Relaxed structures: LaZn5

In LaZn5, every La atom was replaced by Ca or Y. Each began in the structure of LaZn5, and the atoms and the lattice relaxed within its symmetry.

LaZn5 (P6/mmm), relaxed in PBEsol (VASP):
{"group": "P6/mmm", "cell": {"a": 5.359, "c": 4.202}, "sites": [["La", "1a", 0, 0, 0], ["Zn", "2c", "1/3", "2/3", 0], ["Zn", "3g", 0, 0.5, 0.5]]}

LaZn5 (P6/mmm), relaxed in AM05 (Quantum ESPRESSO):
{"group": "P6/mmm", "cell": {"a": 5.338, "c": 4.182}, "sites": [["La", "1a", 0, 0, 0], ["Zn", "2c", "1/3", "2/3", 0], ["Zn", "3g", 0, 0.5, 0.5]]}

LaZn5 (P6/mmm), relaxed in rSCAN (GPAW):
{"group": "P6/mmm", "cell": {"a": 5.412, "c": 4.198}, "sites": [["La", "1a", 0, 0, 0], ["Zn", "2c", "1/3", "2/3", 0], ["Zn", "3g", 0, 0.5, 0.5]]}

LaZn5 (P6/mmm), relaxed in PBE (SIESTA):
{"group": "P6/mmm", "cell": {"a": 5.423, "c": 4.261}, "sites": [["La", "1a", 0, 0, 0], ["Zn", "2c", "1/3", "2/3", 0], ["Zn", "3g", 0, 0.5, 0.5]]}

CaZn5 (P6/mmm), relaxed in PBEsol (VASP):
{"group": "P6/mmm", "cell": {"a": 5.293, "c": 4.145}, "sites": [["Ca", "1a", 0, 0, 0], ["Zn", "2c", "1/3", "2/3", 0], ["Zn", "3g", 0, 0.5, 0.5]]}

CaZn5 (P6/mmm), relaxed in rSCAN (GPAW):
{"group": "P6/mmm", "cell": {"a": 5.318, "c": 4.148}, "sites": [["Ca", "1a", 0, 0, 0], ["Zn", "2c", "1/3", "2/3", 0], ["Zn", "3g", 0, 0.5, 0.5]]}

YZn5 (P6/mmm), relaxed in PBEsol (VASP):
{"group": "P6/mmm", "cell": {"a": 5.224, "c": 4.124}, "sites": [["Y", "1a", 0, 0, 0], ["Zn", "2c", "1/3", "2/3", 0], ["Zn", "3g", 0, 0.5, 0.5]]}

YZn5 (P6/mmm), relaxed in AM05 (Quantum ESPRESSO):
{"group": "P6/mmm", "cell": {"a": 5.203, "c": 4.107}, "sites": [["Y", "1a", 0, 0, 0], ["Zn", "2c", "1/3", "2/3", 0], ["Zn", "3g", 0, 0.5, 0.5]]}

YZn5 (P6/mmm), relaxed in rSCAN (GPAW):
{"group": "P6/mmm", "cell": {"a": 5.254, "c": 4.121}, "sites": [["Y", "1a", 0, 0, 0], ["Zn", "2c", "1/3", "2/3", 0], ["Zn", "3g", 0, 0.5, 0.5]]}

YZn5 (P6/mmm), relaxed in PBE (SIESTA):
{"group": "P6/mmm", "cell": {"a": 5.283, "c": 4.185}, "sites": [["Y", "1a", 0, 0, 0], ["Zn", "2c", "1/3", "2/3", 0], ["Zn", "3g", 0, 0.5, 0.5]]}
